Relaxed structures: MoSiC2

One point defect at a time was put into MoSiC2: C vacancy (next to 3 Mo and 1 Si); Si vacancy; Cu interstitial. The perfect cell has 32 atoms. Its lattice was held, and the atoms relaxed.

A neutral C vacancy (next to 3 Mo and 1 Si) in MoSiC2 (P63mc), 32-atom cell, relaxed in PBE (VASP):
{"group": "P3m1", "cell": {"a": 6.224, "c": 11.197}, "sites": [["C", "1b", "1/3", "2/3", 0.2644], ["C", "1c", "2/3", "1/3", 0.499], ["C", "1c", "2/3", "1/3", 0.9803], ["C", "3d", 0.0162, 0.5081, 0.7581], ["C", "3d", 0.1677, 0.3353, 0.4925], ["C", "3d", 0.1706, 0.3413, 0.9839], ["C", "3d", 0.3453, 0.1727, 0.2693], ["Mo", "1c", "2/3", "1/3", 0.1777], ["Mo", "1c", "2/3", "1/3", 0.6899], ["Mo", "3d", 0.1523, 0.3047, 0.6761], ["Mo", "3d", 0.1599, 0.3199, 0.1789], ["Si", "1a", 0, 0, 0.9924], ["Si", "1b", "1/3", "2/3", 0.4356], ["Si", "3d", 0.0001, 0.5, 0.9329], ["Si", "3d", 0.3368, 0.1684, 0.4427]]}

A neutral Si vacancy in MoSiC2 (P63mc), 32-atom cell, relaxed in PBE (VASP):
{"group": "P3m1", "cell": {"a": 6.224, "c": 11.197}, "sites": [["C", "1a", 0, 0, 0.7256], ["C", "1b", "1/3", "2/3", 0.2605], ["C", "1c", "2/3", "1/3", 0.4888], ["C", "1c", "2/3", "1/3", 0.9967], ["C", "3d", 0.167, 0.334, 0.4864], ["C", "3d", 0.1838, 0.3676, 0.0075], ["C", "3d", 0.3401, 0.17, 0.2635], ["C", "3d", 0.503, 0.006, 0.7711], ["Mo", "1c", "2/3", "1/3", 0.1832], ["Mo", "1c", "2/3", "1/3", 0.6813], ["Mo", "3d", 0.1647, 0.3293, 0.1785], ["Mo", "3d", 0.175, 0.3499, 0.6778], ["Si", "1b", "1/3", "2/3", 0.435], ["Si", "3d", 0.3351, 0.1675, 0.4385], ["Si", "3d", 0.5031, 0.0062, 0.9425]]}

A neutral Cu interstitial in MoSiC2 (P63mc), 32-atom cell, relaxed in PBE (VASP):
33
Lattice="6.2238 0 0 -3.1119 5.3899 0 0 0 11.1968" pbc="T T T"
Mo -0.095 0.189 1.937
Mo -1.487 2.6 1.937
Mo 3.263 0.142 1.983
Mo 1.586 2.767 2.091
C -1.516 4.569 2.392
C 0.08 1.897 3.06
C 3.117 1.875 3.077
C 1.579 4.539 3.077
Cu 3.535 3.892 3.807
Si -0.039 1.829 4.953
Si 3.023 1.785 5.013
Si 1.455 4.502 5.013
C 6.12 0.043 5.536
C 4.606 2.665 5.536
C 3.096 0.045 5.584
C 1.485 2.709 5.595
Si -1.577 4.534 5.768
Mo 1.509 2.722 7.691
Mo -1.608 2.797 7.689
Mo -3.097 5.375 7.689
Mo -0.101 5.386 7.733
C 4.647 0.941 8.583
C 1.508 0.99 8.675
C 0.009 3.588 8.675
C 3.023 3.597 8.663
Si 4.68 0.96 10.478
Si 1.571 0.984 10.575
Si 0.035 3.645 10.575
Si 3.102 3.642 10.567
C 0.008 0.065 11.061
C 3.135 0.068 11.083
C -1.542 2.751 11.061
C 1.571 2.758 11.168
